Relaxed structures: TiVCrMn

Films of TiVCrMn with (110) faces were cut to different thicknesses. Each has the bulk's composition, and bare surfaces. The in-plane lattice was held at the bulk's, and all atoms relaxed.

The (110) surface of TiVCrMn (P4mm), 4.1 Å film, relaxed in r2SCAN (doubtful: the cells may be in different spin or electronic states, so their differences needn't come from the stated change):
8
Lattice="5.9252 0 0 0 4.1238 0 0 0 15.0491" pbc="T T F"
Ti 0.12 2.062 6.355
V 2.82 2.062 6.503
Mn 1.542 0 6.711
Cr 4.321 0 6.906
Cr 4.321 2.062 8.143
Mn 1.542 2.062 8.338
V 2.82 0 8.547
Ti 0.12 0 8.694

The (110) surface of TiVCrMn (P4mm), 4.1 Å film, relaxed in PBEsol:
8
Lattice="5.872 0 0 0 4.0969 0 0 0 15.0491" pbc="T T F"
Ti 0.102 2.048 6.36
V 2.805 2.048 6.513
Mn 1.521 0 6.711
Cr 4.296 0 6.894
Cr 4.296 2.048 8.155
Mn 1.521 2.048 8.338
V 2.805 0 8.536
Ti 0.102 0 8.69

The (110) surface of TiVCrMn (P4mm), 6.1 Å film, spin-polarized, relaxed in r2SCAN (doubtful):
12
Lattice="5.9252 0 0 0 4.1238 0 0 0 17.0982" pbc="T T F"
Ti 5.885 2.062 6.331
Cr 4.346 0 6.449
V 2.942 2.062 6.361
Mn 1.559 0 6.484
V 2.95 0 8.549
Ti 5.888 0 8.549
Mn 1.513 2.062 8.549
Cr 4.371 2.062 8.549
Mn 1.559 0 10.614
Cr 4.346 0 10.649
V 2.942 2.062 10.738
Ti 5.885 2.062 10.767

The (110) surface of TiVCrMn (P4mm), 6.1 Å film, spin-polarized, relaxed in PBEsol (doubtful):
12
Lattice="5.872 0 0 0 4.0969 0 0 0 17.0982" pbc="T T F"
Ti 0.004 2.048 6.418
Mn 1.549 0 6.621
Cr 4.284 0 6.551
V 2.889 2.048 6.587
V 2.906 0 8.549
Ti 5.863 0 8.549
Mn 1.482 2.048 8.549
Cr 4.341 2.048 8.549
Mn 1.549 0 10.477
Cr 4.284 0 10.547
V 2.889 2.048 10.511
Ti 0.004 2.048 10.68

The (110) surface of TiVCrMn (P4mm), 8.2 Å film, relaxed in r2SCAN (doubtful: the cells may be in different spin or electronic states, so their differences needn't come from the stated change):
16
Lattice="5.9252 0 0 0 4.1238 0 0 0 19.1473" pbc="T T F"
Ti 0.031 2.062 6.426
Cr 4.312 0 6.54
Mn 1.578 0 6.613
V 2.925 2.062 6.611
Ti 5.911 0 8.528
Mn 1.505 2.062 8.524
Cr 4.357 2.062 8.508
V 2.913 0 8.553
Mn 1.505 0 10.623
Cr 4.357 0 10.639
V 2.913 2.062 10.595
Ti 5.911 2.062 10.62
V 2.925 0 12.536
Mn 1.578 2.062 12.534
Cr 4.312 2.062 12.607
Ti 0.031 0 12.721

The (110) surface of TiVCrMn (P4mm), 8.2 Å film, relaxed in PBEsol:
16
Lattice="5.872 0 0 0 4.0969 0 0 0 19.1473" pbc="T T F"
Ti 0.022 2.048 6.429
Mn 1.555 0 6.649
Cr 4.276 0 6.585
V 2.892 2.048 6.618
Ti 5.859 0 8.536
Mn 1.489 2.048 8.527
Cr 4.33 2.048 8.516
V 2.897 0 8.562
Mn 1.489 0 10.62
Cr 4.33 0 10.631
V 2.897 2.048 10.586
Ti 5.859 2.048 10.612
V 2.892 0 12.529
Mn 1.555 2.048 12.498
Cr 4.276 2.048 12.562
Ti 0.022 0 12.718

The (110) surface of TiVCrMn (P4mm), 10.2 Å film, relaxed in r2SCAN (doubtful: the cells may be in different spin or electronic states, so their differences needn't come from the stated change):
20
Lattice="5.9252 0 0 0 4.1238 0 0 0 21.1964" pbc="T T F"
Ti 0.052 2.062 6.396
Cr 4.321 0 6.544
Mn 1.591 0 6.611
V 2.936 2.062 6.603
Ti 5.918 0 8.521
Mn 1.511 2.062 8.52
Cr 4.353 2.062 8.492
V 2.913 0 8.565
Mn 1.496 0 10.598
Cr 4.334 0 10.598
V 2.886 2.062 10.598
Ti 5.886 2.062 10.598
V 2.913 0 12.631
Ti 5.918 0 12.676
Mn 1.511 2.062 12.676
Cr 4.353 2.062 12.704
Mn 1.591 0 14.585
V 2.936 2.062 14.593
Cr 4.321 0 14.653
Ti 0.052 2.062 14.8

The (110) surface of TiVCrMn (P4mm), 10.2 Å film, relaxed in PBEsol:
20
Lattice="5.872 0 0 0 4.0969 0 0 0 21.1964" pbc="T T F"
Ti 0.033 2.048 6.409
Mn 1.56 0 6.644
Cr 4.284 0 6.583
V 2.9 2.048 6.62
Ti 5.863 0 8.535
Mn 1.496 2.048 8.532
Cr 4.325 2.048 8.51
V 2.897 0 8.577
Mn 1.486 0 10.598
Cr 4.311 0 10.598
V 2.879 2.048 10.598
Ti 5.845 2.048 10.598
V 2.897 0 12.619
Ti 5.863 0 12.662
Mn 1.496 2.048 12.664
Cr 4.325 2.048 12.686
Mn 1.56 0 14.552
Cr 4.284 0 14.613
V 2.9 2.048 14.576
Ti 0.033 2.048 14.788
